Computed properties of ScNb2Mo (Immm)

ScNb2Mo was modelled from HfNb2Mo (Immm) by replacing Hf by Sc.

Method
The geometry is from r2SCAN (500 eV cutoff) under symmetry constraints. Values from PBEsol follow a separate relaxation.

Computing times, on virtual CPUs of a shared AMD EPYC server
Method | k-points | One run
r2SCAN | 13×13×13 | 1.8 min on 1 CPU
PBEsol | 13×13×13 | 72 s on 1 CPU
r2SCAN+SOC | 13×13×13 | 1.8 min on 2 CPUs
HSE06 | 11×11×11 | 51 s on 8 CPUs
HSE12s | 11×11×11 | 51 s on 8 CPUs
PBEsol+DMFT (w2dynamics) | 10×10×10 | not given
One run is the wall time to compute the 4-atom cell from scratch, at fixed geometry with those k-points, plus any analysis of its bands, orbitals and charges, which differs between methods. DMFT's k-points and times are for primitive cells, which can have fewer atoms, and one run covers its bands and all the iterations of its loop.

The plasma energy is the unscreened one, from the bands' slopes on the Fermi surface, which was sampled on a fine grid of its own, and not on the k-mesh. It is not the plasmon's energy, which is shifted by transitions between bands. Among metals that have been measured, Drude fits to optical data mostly come within 10% of such values for simple and noble metals. They are up to about 40% lower for transition metals and their compounds, and lower still for strongly correlated ones. The mean over directions is a root mean square. The resistivity is only the part that phonons cause in a perfect, ordered crystal, by the Boltzmann equation with harmonic phonons and no thermal expansion. In tests, half of 74 compounds measured 1.1 to 2 times r2SCAN's value, or 1.2 to 2.1 times PBEsol's, in part from their defects. A quarter measured more, carbides often several times as much, and a few about a third less than was computed. With a mean free path under about 3 nm a real metal's resistivity begins to saturate. That is left out, and may be why PBEsol puts titanium's and vanadium's about 25% high. Vanadium's is 60% high in r2SCAN, which makes its coupling too strong. The mean over directions is the inverse of the mean conductivity, and is near a polycrystal's value.

Structure
data_ScNb2Mo
_symmetry_space_group_name_H-M 'Immm'
_symmetry_Int_Tables_number 71
_cell_length_a 3.296
_cell_length_b 4.837
_cell_length_c 9.254
_cell_angle_alpha 90
_cell_angle_beta 90
_cell_angle_gamma 90
loop_
_atom_site_label
_atom_site_fract_x
_atom_site_fract_y
_atom_site_fract_z
Nb1 0 0.5 0.2256
Mo1 0 0 0.5
Sc1 0 0 0

Stability
At 0 K, r2SCAN finds no imaginary vibration in a supercell of 256 atoms. In r2SCAN it is unstable against its elements.

Properties
Property | r2SCAN | PBEsol
Formation energy (eV/atom) | 0.065 | 0.067
Volume per atom (Å³) | 18.44 | 17.81
Resistivity from phonons at 300 K (mean over directions), in μΩ cm | 44.6 | 39.3
Drude plasma energy (mean over directions), in eV | 5.52 | 5.80

It has no band gap in r2SCAN. It has none in HSE06 or HSE12s either. Dynamical mean-field theory (PBEsol+DMFT in w2dynamics; U = 3.2 eV and J = 0.53 eV on Mo d; U = 3 eV and J = 0.48 eV on Nb d) describes the paramagnet at 600 K. Such results depend on U and J. The paramagnet is a Fermi liquid. It has a mass enhancement of 1.1 and no large unscreened d moment.